Crystal record: NbNi5 (Cmmm)

The starting structure is a calculated one from the Alexandria database (agm002226624).

Method
The geometry is from r2SCAN (VASP, 450 eV cutoff) under symmetry constraints. Single-point runs followed with the hybrid HSE06 (VASP). Values from PBEsol (VASP) and the machine-learned potential MACE-MPA-0 follow a separate relaxation.

Computing times, on virtual CPUs of a shared Intel Xeon server
Method | k-points | One run
r2SCAN (VASP) | 11×11×11 | not given
r2SCAN (GPAW) | 11×11×11 | 7.2 min on 8 CPUs
PBEsol (VASP) | 11×11×11 | not given
revTPSS (VASP) | 11×11×11 | not given
MS1 (VASP) | 11×11×11 | not given
HSE06 (VASP) | 10×10×10 | not given
MACE-MPA-0 | n/a | under 1 s on 1 CPU
One run is the wall time to compute the 6-atom cell from scratch, at fixed geometry with those k-points, plus any analysis of its bands, orbitals and charges, which differs between methods. HSE06 (VASP) takes its exact exchange from every second k-point along each axis.

The properties listed below are for a state with no moment on Ni. HSE06 tends to make a metal's bands too wide and its moments too large, so a GGA is often nearer to measurement. The density of states is a broadened average over interpolated bands, and can be 20% or more from the value at the Fermi level itself.

Structure
The crystal is orthorhombic (Cmmm). Its primitive cell in JSON:
{"lattice_angstrom": [[1.8008, -5.2976, 0.0], [1.8008, 5.2976, 0.0], [0.0, 0.0, 3.6219]], "species": ["Ni", "Ni", "Ni", "Ni", "Ni", "Nb"], "fractional": [[0.5, 0.5, 0.5], [0.6674, 0.3326, 0.0], [0.3326, 0.6674, 0.0], [0.8287, 0.1713, 0.5], [0.1713, 0.8287, 0.5], [0.0, 0.0, 0.0]]}

Stability
At 0 K, MACE-MPA-0 finds no imaginary vibration in a supercell of 48 atoms.

Properties
Formation energy (eV/atom): r2SCAN gives −0.159, PBEsol gives −0.213, MACE-MPA-0 gives −0.194
Volume per atom (Å³): r2SCAN gives 11.52, PBEsol gives 11.38, MACE-MPA-0 gives 11.98
Bulk modulus (GPa): MACE-MPA-0 gives 211
Density of states within 0.4 eV of E_F (states/eV per atom): r2SCAN gives 0.89, HSE06 gives 0.47, PBEsol gives 0.92

It has no band gap in r2SCAN, and the states at the Fermi level are mainly Ni d. It has none in HSE06 either.